Relaxed structures: Nb3Al

In Nb3Al, a fraction x of the Al atoms was replaced by Sn. Every composition used one cell of 8 atoms with 2 of these sites, and the atoms and the lattice relaxed.

Nb3Al (Pm-3n), relaxed in r2SCAN+rVV10 (VASP):
{"group": "Pm-3n", "cell": {"a": 5.196}, "sites": [["Al", "2a", 0, 0, 0], ["Nb", "6c", 0, 0.5, 0.25]]}

Nb6AlSn (Pm-3), relaxed in r2SCAN (VASP):
{"group": "Pm-3", "cell": {"a": 5.241}, "sites": [["Al", "1b", 0.5, 0.5, 0.5], ["Nb", "6f", 0, 0.5, 0.2588], ["Sn", "1a", 0, 0, 0]]}

Nb6AlSn (Pm-3), relaxed in PBEsol (VASP):
{"group": "Pm-3", "cell": {"a": 5.2}, "sites": [["Al", "1b", 0.5, 0.5, 0.5], ["Nb", "6f", 0, 0.5, 0.2583], ["Sn", "1a", 0, 0, 0]]}

Nb6AlSn (Pm-3), relaxed in LDA (GPAW):
{"group": "Pm-3", "cell": {"a": 5.156}, "sites": [["Al", "1b", 0.5, 0.5, 0.5], ["Nb", "6f", 0, 0.5, 0.2584], ["Sn", "1a", 0, 0, 0]]}

Nb6AlSn (Pm-3), relaxed in r2SCAN+rVV10 (VASP):
{"group": "Pm-3", "cell": {"a": 5.257}, "sites": [["Al", "1b", 0.5, 0.5, 0.5], ["Nb", "6f", 0, 0.5, 0.2572], ["Sn", "1a", 0, 0, 0]]}

Nb3Sn (Pm-3n), relaxed in r2SCAN+rVV10 (VASP):
{"group": "Pm-3n", "cell": {"a": 5.315}, "sites": [["Nb", "6c", 0, 0.5, 0.25], ["Sn", "2a", 0, 0, 0]]}
